Relaxed structures: Zr3Al3C5

A uniaxial stress strained Zr3Al3C5 along [1-100]. Positive strain is tensile. Indices refer to the conventional cell of the ordered crystal (P63/mmc). The atoms and the rest of the lattice relaxed, so that the only stress is the imposed one.

Zr3Al3C5 (P63/mmc), relaxed in PBE (VASP):
{"group": "P6_3/mmc", "cell": {"a": 3.356, "c": 27.693}, "sites": [["Al", "2b", 0, 0, 0.25], ["Al", "4f", "1/3", "2/3", 0.1769], ["C", "2c", "1/3", "2/3", 0.25], ["C", "4e", 0, 0, 0.1519], ["C", "4f", "1/3", "2/3", 0.0499], ["Zr", "2a", 0, 0, 0], ["Zr", "4f", "1/3", "2/3", 0.5953]]}

Zr3Al3C5 (P63/mmc), -0.5% uniaxial strain along [1-100], relaxed in PBE (VASP):
{"group": "Cmcm", "cell": {"a": 3.36, "b": 5.784, "c": 27.721}, "sites": [["Al", "4c", 0, 0.0006, 0.25], ["Al", "8f", 0, 0.3335, 0.6769], ["C", "4c", 0, 0.3337, 0.75], ["C", "8f", 0, 0.0003, 0.1519], ["C", "8f", 0, 0.3334, 0.5499], ["Zr", "4a", 0, 0, 0], ["Zr", "8f", 0, 0.3329, 0.0953]]}

Zr3Al3C5 (P63/mmc), -1% uniaxial strain along [1-100], relaxed in PBE (VASP):
{"group": "Cmcm", "cell": {"a": 3.364, "b": 5.755, "c": 27.748}, "sites": [["Al", "4c", 0, 0.001, 0.25], ["Al", "8f", 0, 0.3337, 0.677], ["C", "4c", 0, 0.3342, 0.75], ["C", "8f", 0, 0.0004, 0.1519], ["C", "8f", 0, 0.3334, 0.5499], ["Zr", "4a", 0, 0, 0], ["Zr", "8f", 0, 0.3324, 0.0953]]}

Zr3Al3C5 (P63/mmc), -1.5% uniaxial strain along [1-100], relaxed in PBE (VASP):
{"group": "Cmcm", "cell": {"a": 3.368, "b": 5.726, "c": 27.776}, "sites": [["Al", "4c", 0, 0.0014, 0.25], ["Al", "8f", 0, 0.3341, 0.677], ["C", "4c", 0, 0.3348, 0.75], ["C", "8f", 0, 0.0005, 0.1519], ["C", "8f", 0, 0.3335, 0.5499], ["Zr", "4a", 0, 0, 0], ["Zr", "8f", 0, 0.3318, 0.0953]]}

Zr3Al3C5 (P63/mmc), -1.5% uniaxial strain along [1-100], other dimensions held, relaxed in PBE (VASP):
{"group": "Cmcm", "cell": {"a": 3.356, "b": 5.726, "c": 27.693}, "sites": [["Al", "4c", 0, 0.001, 0.25], ["Al", "8f", 0, 0.3341, 0.677], ["C", "4c", 0, 0.3347, 0.75], ["C", "8f", 0, 0.0003, 0.1519], ["C", "8f", 0, 0.3335, 0.5499], ["Zr", "4a", 0, 0, 0], ["Zr", "8f", 0, 0.332, 0.0954]]}
